Relaxed structures: TeO2

Hydrostatic pressure was applied to TeO2. The atoms and the lattice relaxed at each pressure.

TeO2 (Pbca), at 2 GPa, relaxed in HSE06+D3 (VASP):
{"group": "Pbca", "cell": {"a": 5.292, "b": 5.582, "c": 11.98}, "sites": [["O", "8c", 0.1422, 0.1665, 0.9716], ["O", "8c", 0.2165, 0.0839, 0.6675], ["Te", "8c", 0.0191, 0.1224, 0.1185]]}

TeO2 (Pbca), at 2 GPa, relaxed in rev-vdW-DF2 (VASP):
{"group": "Pbca", "cell": {"a": 5.288, "b": 5.697, "c": 11.587}, "sites": [["O", "8c", 0.1487, 0.165, 0.9681], ["O", "8c", 0.2125, 0.0726, 0.6765], ["Te", "8c", 0.0128, 0.1321, 0.1231]]}

TeO2 (Pbca), at 2 GPa, relaxed in r2SCAN+D3(BJ) (VASP):
{"group": "Pbca", "cell": {"a": 5.15, "b": 5.621, "c": 11.994}, "sites": [["O", "8c", 0.1477, 0.166, 0.9724], ["O", "8c", 0.2084, 0.0779, 0.6681], ["Te", "8c", 0.0128, 0.126, 0.1194]]}

TeO2 (Pbca), at 4 GPa, relaxed in HSE06+D3 (VASP):
{"group": "Pbca", "cell": {"a": 5.139, "b": 5.582, "c": 11.829}, "sites": [["O", "8c", 0.1473, 0.1653, 0.9721], ["O", "8c", 0.2116, 0.0806, 0.6693], ["Te", "8c", 0.0129, 0.1245, 0.1201]]}

TeO2 (Pbca), at 4 GPa, relaxed in rev-vdW-DF2 (VASP):
{"group": "Pbca", "cell": {"a": 5.18, "b": 5.683, "c": 11.493}, "sites": [["O", "8c", 0.1501, 0.1656, 0.9681], ["O", "8c", 0.2075, 0.0692, 0.6769], ["Te", "8c", 0.0077, 0.1341, 0.1241]]}

TeO2 (Pbca), at 4 GPa, relaxed in r2SCAN+D3(BJ) (VASP):
{"group": "Pbca", "cell": {"a": 4.975, "b": 5.634, "c": 11.921}, "sites": [["O", "8c", 0.1549, 0.1629, 0.9733], ["O", "8c", 0.2015, 0.0748, 0.6684], ["Te", "8c", 0.006, 0.1282, 0.1203]]}

TeO2 (Pbca), at 6 GPa, relaxed in HSE06+D3 (VASP):
{"group": "Pbca", "cell": {"a": 4.991, "b": 5.588, "c": 11.762}, "sites": [["O", "8c", 0.1525, 0.1634, 0.9729], ["O", "8c", 0.206, 0.0782, 0.6696], ["Te", "8c", 0.007, 0.1261, 0.121]]}

TeO2 (Pbca), at 6 GPa, relaxed in rev-vdW-DF2 (VASP):
{"group": "Pbca", "cell": {"a": 5.052, "b": 5.682, "c": 11.474}, "sites": [["O", "8c", 0.1531, 0.1648, 0.9688], ["O", "8c", 0.2008, 0.0664, 0.6762], ["Te", "8c", 0.0025, 0.1352, 0.1246]]}

TeO2 (Pbca), at 6 GPa, relaxed in r2SCAN+D3(BJ) (VASP):
{"group": "Pbca", "cell": {"a": 4.826, "b": 5.652, "c": 11.869}, "sites": [["O", "8c", 0.1635, 0.1583, 0.9745], ["O", "8c", 0.1972, 0.0744, 0.6688], ["Te", "8c", 0.0002, 0.6296, 0.3788]]}

TeO2 (Pbca), at 8 GPa, relaxed in HSE06+D3 (VASP):
{"group": "Pbca", "cell": {"a": 4.857, "b": 5.603, "c": 11.712}, "sites": [["O", "8c", 0.1599, 0.1597, 0.974], ["O", "8c", 0.2023, 0.0779, 0.67], ["Te", "8c", 0.0014, 0.1272, 0.1218]]}

TeO2 (Pbca), at 8 GPa, relaxed in rev-vdW-DF2 (VASP):
{"group": "Pbca", "cell": {"a": 4.894, "b": 5.694, "c": 11.519}, "sites": [["O", "8c", 0.1587, 0.162, 0.9704], ["O", "8c", 0.1924, 0.0646, 0.6747], ["Te", "8c", 0.0036, 0.6353, 0.3752]]}

TeO2 (Pbca), at 8 GPa, relaxed in r2SCAN+D3(BJ) (VASP) (doubtful: it relaxed to a cell whose proportions differ from the given one's by over 8%):
{"group": "Pbca", "cell": {"a": 4.535, "b": 5.748, "c": 11.936}, "sites": [["O", "8c", 0.2054, 0.1334, 0.9829], ["O", "8c", 0.2239, 0.1019, 0.6739], ["Te", "8c", 0.0114, 0.6264, 0.3786]]}
